TaW7 (P2/m)

The starting structure is that of W (Im-3m), with 1/8 of the W replaced by Ta in one ordered arrangement.

Method
We optimised the atoms and lattice with plane-wave PBEsol in Quantum ESPRESSO, keeping the symmetry. For comparison we relaxed it with the machine-learned potential PET-OMat-S.

Computing times, on virtual CPUs of a shared server
Method | k-points | One run
PBEsol (Quantum ESPRESSO) | 15×5×8 | 4.6 min on 16 CPUs
revTPSS (VASP) | 15×5×8 | not given
PET-OMat-S | n/a | under 1 s on 1 CPU
One run is the wall time to compute the 8-atom cell from scratch, at fixed geometry with those k-points, plus any analysis of its bands, orbitals and charges, which differs between methods.

The density of states is a broadened average over interpolated bands, and can be 20% or more from the value at the Fermi level itself. The k-mesh alone can make changes of about 3% in the density of states, so its trend here is hardly resolved.

Properties
Method | Formation energy (eV/atom) | Volume per atom (Å³) | Bulk modulus (GPa) | Density of states at E_F (states/eV per atom)
PBEsol | −0.047 | 15.86 | n/a | 0.40
PET-OMat-S | −0.044 | 16.38 | 281 | n/a

It has no band gap in PBEsol, and the states at the Fermi level are mainly W d.

Stability
At 0 K, PET-OMat-S finds no imaginary vibration in a supercell of 64 atoms.

Structure
The crystal is monoclinic, P2/m (No. 10), with a = 2.743 Å, b = 8.954 Å, c = 5.248 Å, β = 100.1°. Its sites are Ta 1b (0, 1/2, 0); W 1a (0, 0, 0), 4o (0.748, 0.247, 0.251), 1h (1/2, 1/2, 1/2), 1g (1/2, 0, 1/2).